Relaxed structures: HfZrPtSe6

In HfZrPtSe6, one Se atom in 24 (site 6 of 6) was replaced by P, Br or Sb. All runs used one cell of 36 atoms, in which the atoms and the lattice relaxed.

HfZrPtSe6 (P3m1), relaxed in r2SCAN+rVV10:
{"group": "P3m1", "cell": {"a": 3.745, "c": 17.864}, "sites": [["Hf", "1a", 0, 0, 0.6597], ["Pt", "1a", 0, 0, 0.3329], ["Se", "1b", "1/3", "2/3", 0.2608], ["Se", "1b", "1/3", "2/3", 0.5722], ["Se", "1b", "1/3", "2/3", 0.9185], ["Se", "1c", "2/3", "1/3", 0.0964], ["Se", "1c", "2/3", "1/3", 0.4051], ["Se", "1c", "2/3", "1/3", 0.7471], ["Zr", "1a", 0, 0, 0.0074]]}

HfZrPtSe6 (P3m1), relaxed in rVV10:
{"group": "P3m1", "cell": {"a": 3.801, "c": 17.768}, "sites": [["Hf", "1a", 0, 0, 0.3404], ["Pt", "1a", 0, 0, 0.6671], ["Se", "1b", "1/3", "2/3", 0.0829], ["Se", "1b", "1/3", "2/3", 0.4299], ["Se", "1b", "1/3", "2/3", 0.7417], ["Se", "1c", "2/3", "1/3", 0.2513], ["Se", "1c", "2/3", "1/3", 0.5925], ["Se", "1c", "2/3", "1/3", 0.9016], ["Zr", "1a", 0, 0, 0.9924]]}

P substituting for Se (site 6 of 6) in HfZrPtSe6 (P3m1), 1 in 24, relaxed in r2SCAN+rVV10:
{"group": "P3m1", "cell": {"a": 7.495, "c": 17.656}, "sites": [["Hf", "1b", "1/3", "2/3", 0.3408], ["Hf", "3d", 0.3333, 0.1666, 0.3404], ["P", "1a", 0, 0, 0.7293], ["Pt", "1b", "1/3", "2/3", 0.6714], ["Pt", "3d", 0.3299, 0.1649, 0.6722], ["Se", "1a", 0, 0, 0.0799], ["Se", "1a", 0, 0, 0.4291], ["Se", "1c", "2/3", "1/3", 0.2521], ["Se", "1c", "2/3", "1/3", 0.5942], ["Se", "1c", "2/3", "1/3", 0.9003], ["Se", "3d", 0.0015, 0.5008, 0.0793], ["Se", "3d", 0.1656, 0.3311, 0.899], ["Se", "3d", 0.1662, 0.3324, 0.5988], ["Se", "3d", 0.1667, 0.3334, 0.2521], ["Se", "3d", 0.5002, 0.0004, 0.429], ["Se", "3d", 0.5002, 0.0004, 0.7437], ["Zr", "1b", "1/3", "2/3", 0.9884], ["Zr", "3d", 0.3334, 0.1667, 0.9903]]}

P substituting for Se (site 6 of 6) in HfZrPtSe6 (P3m1), 1 in 24, relaxed in rVV10:
{"group": "P3m1", "cell": {"a": 7.601, "c": 17.617}, "sites": [["Hf", "1b", "1/3", "2/3", 0.341], ["Hf", "3d", 0.3332, 0.1666, 0.3403], ["P", "1a", 0, 0, 0.7307], ["Pt", "1b", "1/3", "2/3", 0.671], ["Pt", "3d", 0.3294, 0.1647, 0.672], ["Se", "1a", 0, 0, 0.0817], ["Se", "1a", 0, 0, 0.4307], ["Se", "1c", "2/3", "1/3", 0.2505], ["Se", "1c", "2/3", "1/3", 0.5917], ["Se", "1c", "2/3", "1/3", 0.8993], ["Se", "3d", 0.0015, 0.5008, 0.081], ["Se", "3d", 0.1655, 0.331, 0.8978], ["Se", "3d", 0.1663, 0.3327, 0.596], ["Se", "3d", 0.1668, 0.3336, 0.2506], ["Se", "3d", 0.5002, 0.0004, 0.7456], ["Se", "3d", 0.5003, 0.0006, 0.4307], ["Zr", "1b", "1/3", "2/3", 0.9891], ["Zr", "3d", 0.3333, 0.1667, 0.9908]]}

Br substituting for Se (site 6 of 6) in HfZrPtSe6 (P3m1), 1 in 24, relaxed in r2SCAN+rVV10:
{"group": "P3m1", "cell": {"a": 7.492, "c": 17.885}, "sites": [["Br", "1a", 0, 0, 0.7441], ["Hf", "1b", "1/3", "2/3", 0.3407], ["Hf", "3d", 0.3332, 0.1666, 0.3403], ["Pt", "1b", "1/3", "2/3", 0.6663], ["Pt", "3d", 0.3428, 0.1714, 0.6641], ["Se", "1a", 0, 0, 0.0822], ["Se", "1a", 0, 0, 0.4281], ["Se", "1c", "2/3", "1/3", 0.2533], ["Se", "1c", "2/3", "1/3", 0.5928], ["Se", "1c", "2/3", "1/3", 0.9042], ["Se", "3d", 0.1669, 0.3339, 0.2535], ["Se", "3d", 0.1673, 0.3346, 0.9046], ["Se", "3d", 0.1679, 0.3358, 0.5929], ["Se", "3d", 0.5003, 0.0005, 0.4283], ["Se", "3d", 0.5004, 0.0008, 0.0825], ["Se", "3d", 0.5006, 0.0011, 0.7382], ["Zr", "1b", "1/3", "2/3", 0.9946], ["Zr", "3d", 0.3333, 0.1667, 0.9935]]}

Br substituting for Se (site 6 of 6) in HfZrPtSe6 (P3m1), 1 in 24, relaxed in rVV10:
{"group": "P3m1", "cell": {"a": 7.602, "c": 17.802}, "sites": [["Br", "1a", 0, 0, 0.7467], ["Hf", "1b", "1/3", "2/3", 0.3409], ["Hf", "3d", 0.3332, 0.1666, 0.3406], ["Pt", "1b", "1/3", "2/3", 0.6661], ["Pt", "3d", 0.3421, 0.171, 0.6639], ["Se", "1a", 0, 0, 0.0834], ["Se", "1a", 0, 0, 0.4302], ["Se", "1c", "2/3", "1/3", 0.2518], ["Se", "1c", "2/3", "1/3", 0.5908], ["Se", "1c", "2/3", "1/3", 0.9022], ["Se", "3d", 0.167, 0.334, 0.2521], ["Se", "3d", 0.1675, 0.335, 0.9027], ["Se", "3d", 0.1678, 0.3355, 0.5903], ["Se", "3d", 0.5003, 0.0006, 0.4306], ["Se", "3d", 0.5004, 0.0009, 0.7406], ["Se", "3d", 0.5005, 0.001, 0.0838], ["Zr", "1b", "1/3", "2/3", 0.9947], ["Zr", "3d", 0.3333, 0.1666, 0.9932]]}

Sb substituting for Se (site 6 of 6) in HfZrPtSe6 (P3m1), 1 in 24, relaxed in r2SCAN+rVV10:
{"group": "P3m1", "cell": {"a": 7.533, "c": 17.669}, "sites": [["Hf", "1b", "1/3", "2/3", 0.3406], ["Hf", "3d", 0.3332, 0.1666, 0.3399], ["Pt", "1b", "1/3", "2/3", 0.6705], ["Pt", "3d", 0.3402, 0.1701, 0.6696], ["Sb", "1a", 0, 0, 0.7484], ["Se", "1a", 0, 0, 0.0805], ["Se", "1a", 0, 0, 0.428], ["Se", "1c", "2/3", "1/3", 0.252], ["Se", "1c", "2/3", "1/3", 0.5851], ["Se", "1c", "2/3", "1/3", 0.9018], ["Se", "3d", 0.0028, 0.5014, 0.0796], ["Se", "3d", 0.165, 0.33, 0.9002], ["Se", "3d", 0.1651, 0.3302, 0.5994], ["Se", "3d", 0.1668, 0.3337, 0.2522], ["Se", "3d", 0.5003, 0.0007, 0.4279], ["Se", "3d", 0.5017, 0.0034, 0.7408], ["Zr", "1b", "1/3", "2/3", 0.9889], ["Zr", "3d", 0.334, 0.167, 0.9918]]}

Sb substituting for Se (site 6 of 6) in HfZrPtSe6 (P3m1), 1 in 24, relaxed in rVV10:
{"group": "P3m1", "cell": {"a": 7.638, "c": 17.682}, "sites": [["Hf", "1b", "1/3", "2/3", 0.3408], ["Hf", "3d", 0.3331, 0.1665, 0.3397], ["Pt", "1b", "1/3", "2/3", 0.6691], ["Pt", "3d", 0.3399, 0.1699, 0.6683], ["Sb", "1a", 0, 0, 0.7501], ["Se", "1a", 0, 0, 0.0827], ["Se", "1a", 0, 0, 0.4293], ["Se", "1c", "2/3", "1/3", 0.2506], ["Se", "1c", "2/3", "1/3", 0.5817], ["Se", "1c", "2/3", "1/3", 0.9016], ["Se", "3d", 0.0025, 0.5012, 0.0821], ["Se", "3d", 0.1651, 0.3303, 0.5959], ["Se", "3d", 0.1653, 0.3306, 0.9003], ["Se", "3d", 0.167, 0.334, 0.2508], ["Se", "3d", 0.5005, 0.0011, 0.4293], ["Se", "3d", 0.5016, 0.0033, 0.7418], ["Zr", "1b", "1/3", "2/3", 0.9904], ["Zr", "3d", 0.3342, 0.1671, 0.993]]}
